Computed properties of Fe5Mn2Ni5 (C2/m)

Fe5Mn2Ni5 was modelled from Fe5Co2Ni5 (C2/m) by replacing Co by Mn.

How was it computed?
We optimised the atoms and lattice with plane-wave PBEsol, keeping the symmetry. We then ran the hybrid HSE06 on the result. For comparison we relaxed it with the machine-learned potential PET-OMat-S.

Computing times, on virtual CPUs of a shared AMD EPYC server
Method | k-points | One run
PBEsol | 9×9×5 | 2 min on 2 CPUs
HSE06 | 9×9×5 | 2.7 min on 16 CPUs
PET-OMat-S | n/a | under 1 s on 1 CPU
PBEsol+DMFT (w2dynamics) | 10×10×10 | not given
One run is the wall time to compute the 12-atom cell from scratch, at fixed geometry with those k-points, plus any analysis of its bands, orbitals and charges, which differs between methods. DMFT's k-points and times are for primitive cells, which can have fewer atoms, and one run covers its bands and all the iterations of its loop.

The formation energy's elemental references include antiferromagnetic fcc Mn. HSE06 tends to make a metal's bands too wide and its moments too large, so a GGA is often nearer to measurement. The density of states is a broadened average over interpolated bands, and can be 20% or more from the value at the Fermi level itself. Bulk Fe5Mn2Ni5 was computed with parallel spins. At its relaxed geometry under PBEsol, the lower of two antiparallel starts ends about 25 meV per magnetic atom higher, and no other order was tried.

Where are the atoms?
The crystal is monoclinic, C2/m (No. 12), with a = 10.417 Å, b = 3.505 Å, c = 7.808 Å, β = 116.4°. Its sites are Fe 2a (0, 0, 0), 4i (0.0831, 0, 0.749), 4i (0.2506, 0, 0.253); Mn 4i (0.1659, 0, 0.503); Ni 2d (0, 1/2, 1/2), 4i (0.3339, 0, 0.001), 4i (0.5832, 0, 0.250).

What does the calculation predict?
Property | Method and value
Formation energy (eV/atom) | PET-OMat-S gives −0.003
Spin moment per atom (μB) | HSE06 gives 2.15
Volume per atom (Å³) | PET-OMat-S gives 11.24
Bulk modulus (GPa) | PET-OMat-S gives 102
Density of states within 0.4 eV of E_F (states/eV per atom) | HSE06 gives 0.30

The force field MEAM disagrees on the bulk modulus, giving 167 GPa. r2SCAN in a DFT program has no result, as it relaxes the crystal to another structure. Dynamical mean-field theory (PBEsol+DMFT in w2dynamics; U = 6.6 eV and J = 0.82 eV on Fe d; U = 6 eV and J = 0.76 eV on Mn d; U = 8.5 eV and J = 0.93 eV on Ni d) describes the paramagnet at 600 K. Such results depend on U and J. The paramagnet is a metal whose carriers scatter off the localised d electrons of Fe, so no mass enhancement is given. It has unscreened d moments of up to 1.8 μB.

What is known of its stability?
At 0 K, PET-OMat-S finds no imaginary vibration in a supercell of 48 atoms.